Magnetic moments of DyPr2Ni3Ge6 (R-3m)

The starting structure is that of PrAgAl2 (R-3m), with the Pr on one of its sites replaced by Dy, Ag replaced by Ni, and Al replaced by Ge.

Method
VASP relaxed the atoms and the lattice in PBE, with PBE PAW potentials (Ni_pv, Ge_d, Pr_3, Dy_3), a 520 eV cutoff, Gaussian smearing of 0.1 eV and 5×5×5 k-points along the computed cell's own vectors. The spins are collinear and spin–orbit coupling is left out, so no moment has an orbital part. An atom's moment is the part within a sphere round it, so the atoms' moments needn't add up to the cell's.

Computing times, on virtual CPUs of a shared server
Method | k-points | Work | Runs | Total CPU time
PBE (VASP) | 5×5×5 | 1 cell of 12 atoms, relaxed | 6 | 8.7 h
A total includes any relaxation, mostly from another method's geometry, and further runs for band edges, spin states, other properties or references, whose cells and meshes can differ.

The 4f electrons of Pr are frozen in the core, as in Pr³⁺, so no computed moment includes theirs. By Hund's rules the free ion has 3.2 μB, from spin and orbit together, and a crystal's field can lower that. The 4f electrons of Dy are frozen in the core, as in Dy³⁺, so no computed moment includes theirs. By Hund's rules the free ion has 10 μB, from spin and orbit together, and a crystal's field can lower that. The PBE formation energy is against the pure elements, each relaxed by the same method, and has no fitted corrections. In a test on known compounds, such values lay typically 0.05 eV per atom from measured enthalpies, and over 0.18 in one case of ten. It doesn't show whether the crystal is stable against other compounds.

Structure
The crystal is trigonal (R-3m). Its 12-atom cell in POSCAR format:
DyPr2Ni3Ge6
1.0
2.7835 4.8212 0
-2.7835 4.8212 0
0 -3.2142 8.0626
Ni Ge Pr Dy
3 6 2 1
Direct
0.6647 0.6647 0.994
0.3353 0.3353 0.006
0.5 0.5 0.5
0.4213 0.9214 0.7641
0.4213 0.4213 0.7641
0.9214 0.4213 0.7641
0.5787 0.0786 0.2359
0.5787 0.5787 0.2359
0.0786 0.5787 0.2359
0.8577 0.8577 0.5731
0.1423 0.1423 0.4269
0 0 0

Spin moments in μB, without the 4f electrons of Pr and Dy, in the same order of atoms:
PBE: 0.00 0.00 0.00 0.00 0.00 0.00 0.00 0.00 0.00 0.00 0.00 0.00

Results
Property | Method and value
Net spin moment of the 12-atom cell, without the 4f electrons of Pr and Dy | PBE gives 0.00 μB
Formation energy | PBE gives −0.477 eV/atom
Volume | PBE gives 18.03 Å³ per atom

In PBE the state given has no atom with a moment of 0.1 μB or more, and no gap or one of under 0.1 eV. Its spins started with sizes of 1.5 μB on Ni. The crystal was first relaxed from a start with parallel spins, and two other patterns of signs were then tried at that geometry. Both ended with much the same moments as the first. An order that wasn't tried may lie lower. The relaxation kept the symmetry of the atoms and their starting spins. Any distortions of under 0.02 Å were then averaged out.